ErCr2Fe10 (Immm)

The starting structure is Materials Project mp-1225087.

Method
VASP relaxed the atoms and the lattice in PBE, with PBE PAW potentials (Cr_pv, Fe_pv, Er_3), a 520 eV cutoff, Gaussian smearing of 0.1 eV and 6×6×6 k-points along the computed cell's own vectors. The spins are collinear and spin–orbit coupling is left out, so no moment has an orbital part. An atom's moment is the part within a sphere round it, so the atoms' moments needn't add up to the cell's. In a test, such moments on V to Ni lay typically 0.2 to 0.4 μB from measured ordered moments.

Computing times, on virtual CPUs of a shared server
Method | k-points | Work | Runs | Total CPU time
PBE (VASP) | 6×6×6 | 1 cell of 13 atoms, relaxed | 6 | 69 h
A total includes any relaxation, mostly from another method's geometry, and further runs for band edges, spin states, other properties or references, whose cells and meshes can differ.

The 4f electrons of Er are frozen in the core, as in Er³⁺, so no computed moment includes theirs. By Hund's rules the free ion has 9 μB, from spin and orbit together, and a crystal's field can lower that. The PBE formation energy is against the pure elements, each relaxed by the same method, and has no fitted corrections. In a test on known compounds, such values lay typically 0.05 eV per atom from measured enthalpies, and over 0.18 in one case of ten. It doesn't show whether the crystal is stable against other compounds.

Structure
The crystal is orthorhombic, Immm (No. 71), with a = 4.659 Å, b = 8.317 Å, c = 8.407 Å. These and the sites are of the conventional cell, and the computed one has 13 atoms.

Element | Site | Position | Spin moment in PBE, without the 4f electrons of Er (μB)
Cr | 4i | 0, 0, 0.3690 | −0.92
Fe | 4h | 1/2, 0.2231, 0 | 2.00
Fe | 4j | 1/2, 0, 0.2295 | 2.03
Fe | 8k | 1/4, 1/4, 1/4 | 1.72
Fe | 4g | 0, 0.3583, 0 | 2.37
Er | 2a | 0, 0, 0 | −0.36

Results
Property | Method and value
Net spin moment of the 13-atom cell, without the 4f electrons of Er | PBE gives 17.14 μB
Formation energy | PBE gives −0.008 eV/atom
Volume | PBE gives 12.53 Å³ per atom

In PBE the state given has antiparallel spins that don't cancel, and no gap or one of under 0.1 eV. Its spins started with sizes of 3 μB on Cr and 3 μB on Fe. The crystal was first relaxed from a start with parallel spins, and one other pattern of signs was then tried at that geometry. That ended with much the same moments as the first. An order that wasn't tried may lie lower. The relaxation kept the symmetry of the atoms and their starting spins. Any distortions of under 0.02 Å were then averaged out.